Relaxed structures: TiO2

In TiO2, every Ti atom was replaced by Sn or Hf. Each began in the structure of TiO2, and the atoms and the lattice relaxed within its symmetry.

SnO2 (P21/c), held on the lattice of TiO2, relaxed in PBEsol (VASP):
{"group": "P2_1/c", "cell": {"a": 4.784, "b": 4.866, "c": 5.004, "beta": 100.04}, "sites": [["O", "4e", 0.106, 0.1015, 0.7836], ["O", "4e", 0.4384, 0.7357, 0.9959], ["Sn", "4e", 0.2746, 0.039, 0.2013]]}
